Relaxed structures: SrY2Ni4Ga2

Films of SrY2Ni4Ga2 with (010) faces were cut to different thicknesses. Each has the bulk's composition, and bare surfaces. Indices refer to the conventional cell of the ordered crystal (C2/m). The in-plane lattice was held at the bulk's, and all atoms relaxed.

SrY2Ni4Ga2 (C2/m), relaxed in PBEsol:
{"group": "C2/m", "cell": {"a": 10.194, "b": 4.073, "c": 7.937, "beta": 99.15}, "sites": [["Ga", "4i", 0.1822, 0.5, 0.7748], ["Ni", "4i", 0.0902, 0, 0.6257], ["Ni", "4i", 0.2417, 0.5, 0.0892], ["Sr", "2a", 0, 0, 0], ["Y", "4i", 0.1222, 0.5, 0.3832]]}

The (010) surface of SrY2Ni4Ga2 (C2/m), 4.1 Å film, relaxed in r2SCAN:
18
Lattice="7.9815 -0.0209 0 -1.6562 10.1977 0 0 0 15.0366" pbc="T T F"
Sr -0.828 5.099 6.072
Y 2.958 1.562 6.245
Y 3.368 8.615 6.245
Ga 6.704 1.071 6.262
Ga -0.379 9.106 6.262
Ni 0.644 2.386 7.022
Ni 5.681 7.79 7.022
Ni 2.269 4.266 7.225
Ni 4.056 5.911 7.225
Ni 4.885 0.812 7.811
Ni 1.441 9.365 7.811
Ni 6.509 2.691 8.015
Ni -0.184 7.485 8.015
Y 4.196 3.516 8.791
Ga 0.449 4.007 8.775
Ga 5.876 6.17 8.775
Y 2.13 6.661 8.791
Sr 0 0 8.965

The (010) surface of SrY2Ni4Ga2 (C2/m), 4.1 Å film, relaxed in PBEsol:
18
Lattice="7.937 0.0001 0 -1.6205 10.0647 0 0 0 15.0366" pbc="T T F"
Sr -0.81 5.032 5.996
Ga 6.762 0.954 6.324
Y 2.999 1.57 6.254
Y 3.317 8.495 6.254
Ga -0.446 9.111 6.324
Ni 0.695 2.295 7.113
Ni 5.622 7.77 7.113
Ni 2.246 4.234 7.206
Ni 4.07 5.831 7.206
Ni 4.88 0.798 7.831
Ni 1.436 9.267 7.831
Ni 6.432 2.738 7.923
Ni -0.116 7.327 7.923
Ga 0.365 4.079 8.713
Ga 5.952 5.986 8.713
Y 4.127 3.463 8.783
Y 2.189 6.602 8.783
Sr 0 0 9.04

The (010) surface of SrY2Ni4Ga2 (C2/m), 6.1 Å film, relaxed in r2SCAN:
27
Lattice="7.9815 -0.0209 0 -1.6562 10.1977 0 0 0 17.0731" pbc="T T F"
Sr -0.828 5.099 6.077
Y 2.858 1.374 6.546
Y 3.467 8.803 6.546
Ga 5.974 1.762 6.563
Ni 0.325 2.507 6.6
Ni 2.361 4.182 6.644
Ni 3.965 5.994 6.644
Ni 6 7.67 6.6
Ga 0.351 8.415 6.563
Sr 0 0 8.537
Ni 4.812 0.862 8.537
Ni 6.851 2.732 8.537
Ga 1.32 3.243 8.537
Y 4.378 3.882 8.537
Y 1.947 6.294 8.537
Ga 5.005 6.934 8.537
Ni -0.526 7.445 8.537
Ni 1.513 9.315 8.537
Ni 2.361 4.182 10.429
Ni 3.965 5.994 10.429
Y 2.858 1.374 10.527
Ga 5.974 1.762 10.51
Ni 0.325 2.507 10.473
Ni 6 7.67 10.473
Ga 0.351 8.415 10.51
Y 3.467 8.803 10.527
Sr -0.828 5.099 10.997

The (010) surface of SrY2Ni4Ga2 (C2/m), 6.1 Å film, relaxed in PBEsol:
27
Lattice="7.937 0.0001 0 -1.6205 10.0647 0 0 0 17.0731" pbc="T T F"
Sr -0.81 5.032 6.156
Y 2.849 1.357 6.571
Ga 5.949 1.746 6.558
Ni 0.336 2.455 6.598
Ni 5.981 7.61 6.598
Ga 0.368 8.319 6.558
Y 3.468 8.708 6.571
Ni 2.355 4.139 6.653
Ni 3.961 5.926 6.653
Sr 0 0 8.537
Ni 4.794 0.862 8.537
Ni 6.811 2.723 8.537
Ga 1.302 3.218 8.537
Y 4.349 3.833 8.537
Y 1.968 6.232 8.537
Ga 5.015 6.847 8.537
Ni -0.494 7.342 8.537
Ni 1.523 9.203 8.537
Ni 2.355 4.139 10.42
Ni 3.961 5.926 10.42
Y 2.849 1.357 10.502
Ga 5.949 1.746 10.515
Ni 0.336 2.455 10.475
Ni 5.981 7.61 10.475
Ga 0.368 8.319 10.515
Y 3.468 8.708 10.502
Sr -0.81 5.032 10.917

The (010) surface of SrY2Ni4Ga2 (C2/m), 8.1 Å film, relaxed in r2SCAN:
36
Lattice="7.9815 -0.0209 0 -1.6562 10.1977 0 0 0 19.1097" pbc="T T F"
Sr -0.828 5.099 6.07
Y 2.856 1.379 6.481
Ga 6.011 1.769 6.473
Ga 0.314 8.408 6.473
Y 3.469 8.797 6.481
Ni 0.366 2.552 6.636
Ni 5.959 7.625 6.636
Ni 2.346 4.18 6.744
Ni 3.98 5.997 6.744
Sr 0 0 8.424
Ni 4.826 0.872 8.401
Ni 1.5 9.305 8.401
Ni 6.866 2.676 8.511
Ni -0.54 7.501 8.511
Y 4.352 3.855 8.565
Y 1.973 6.322 8.565
Ga 1.307 3.24 8.658
Ga 5.019 6.937 8.658
Y 2.801 1.223 10.544
Ga 5.847 1.838 10.452
Ga 0.479 8.339 10.452
Y 3.524 8.953 10.544
Ni 0.288 2.402 10.599
Ni 6.037 7.775 10.599
Ni 2.328 4.206 10.708
Sr -0.828 5.099 10.685
Ni 3.998 5.971 10.708
Ni 4.808 0.898 12.366
Ni 1.518 9.279 12.366
Ni 6.787 2.526 12.474
Ni -0.462 7.651 12.474
Ga 1.143 3.309 12.636
Y 4.297 3.699 12.629
Y 2.028 6.478 12.629
Ga 5.183 6.868 12.636
Sr 0 0 13.039

The (010) surface of SrY2Ni4Ga2 (C2/m), 8.1 Å film, relaxed in PBEsol:
36
Lattice="7.937 0.0001 0 -1.6205 10.0647 0 0 0 19.1097" pbc="T T F"
Sr -0.81 5.032 6.167
Y 2.853 1.369 6.516
Ga 5.985 1.744 6.477
Ga 0.332 8.321 6.477
Y 3.463 8.695 6.516
Ni 0.376 2.488 6.634
Ni 5.941 7.576 6.634
Ni 2.342 4.141 6.75
Ni 3.975 5.924 6.75
Sr 0 0 8.442
Ni 4.803 0.873 8.42
Ni 1.514 9.192 8.42
Ni 6.829 2.67 8.512
Ni -0.512 7.395 8.512
Y 4.331 3.811 8.576
Y 1.986 6.254 8.576
Ga 1.299 3.207 8.654
Ga 5.018 6.858 8.654
Y 2.796 1.222 10.534
Ga 5.828 1.826 10.456
Ga 0.489 8.239 10.456
Y 3.521 8.843 10.534
Ni 0.298 2.362 10.598
Ni 6.019 7.703 10.598
Ni 2.324 4.16 10.69
Sr -0.81 5.032 10.668
Ni 3.993 5.905 10.69
Ni 4.785 0.892 12.36
Ni 1.531 9.173 12.36
Ni 6.751 2.544 12.475
Ni -0.434 7.521 12.475
Ga 1.142 3.289 12.632
Y 4.274 3.663 12.593
Y 2.043 6.402 12.593
Ga 5.174 6.776 12.632
Sr 0 0 12.943
